Ta3Ti3In2 (I4mm)

This crystal was derived from Nb3In (P4/mmm) by replacing Nb by Ti, then replacing 50% of the Ti by Ta in an ordered pattern.

How was it computed?
r2SCAN: meta-GGA DFT (our DFT code), gave the structure
HSE06: hybrid DFT (our DFT code), relaxed for itself
PBEsol: plane-wave DFT (our DFT code), relaxed for itself
PET-OMAD-S: machine-learned potential, relaxed for itself

Computing times, on virtual CPUs of a shared AMD EPYC server
Method | k-points | One run
r2SCAN (our DFT code) | 8×8×8 | 92 s on 1 CPU
r2SCAN (VASP) | 8×8×8 | not given
PBEsol (our DFT code) | 8×8×8 | 64 s on 1 CPU
r2SCAN+rVV10+SOC (our DFT code) | 8×8×8 | 1.9 min on 2 CPUs
HSE06 (our DFT code) | 7×7×7 | 81 s on 8 CPUs
HISS (our DFT code) | 7×7×7 | 92 s on 8 CPUs
PET-OMAD-S | n/a | under 1 s on 1 CPU
One run is the wall time to compute the 8-atom cell from scratch, at fixed geometry with those k-points, plus any analysis of its bands, orbitals and charges, which differs between methods.

HSE06 tends to make a metal's bands too wide and its moments too large, so a GGA is often nearer to measurement. The density of states is a broadened average over interpolated bands, and can be 20% or more from the value at the Fermi level itself.

Where are the atoms?
The crystal is tetragonal (I4mm). Its primitive cell in POSCAR format:
Ta3Ti3In2
1.0
-3.4108 3.4108 0
-3.4108 -3.4108 0
3.4108 0 6.3151
Ti Ta In
3 3 2
Direct
0.0013 0.0013 0.0025
0.5013 0.5013 0.0025
0.8904 0.3904 0.7808
0.1202 0.6202 0.2403
0.6038 0.1038 0.2076
0.3819 0.8819 0.7639
0.2506 0.2506 0.5012
0.7506 0.7506 0.5012

What does the calculation predict?
Formation energy (eV/atom): r2SCAN gives 0.023, HSE06 gives 0.028, PBEsol gives 0.032, PET-OMAD-S gives 0.017
Volume per atom (Å³): r2SCAN gives 18.37, HSE06 gives 18.38, PBEsol gives 17.91, PET-OMAD-S gives 17.98
Bulk modulus (GPa): PBEsol gives 137
Density of states within 0.4 eV of E_F (states/eV per atom): r2SCAN gives 0.95, HSE06 gives 0.65, PBEsol gives 1.03
Shear modulus (GPa): PBEsol gives 51
Debye temperature from elasticity (K): PBEsol gives 281

It has no band gap in r2SCAN, and the states at the Fermi level are mainly Ti d and Ta d. It has none in HSE06 or HISS either.

What is known of its stability?
At 0 K, PBEsol finds no imaginary vibration at the zone centre, though PET-OMAD-S finds almost no stiffness against one strain. In r2SCAN it is unstable against its elements.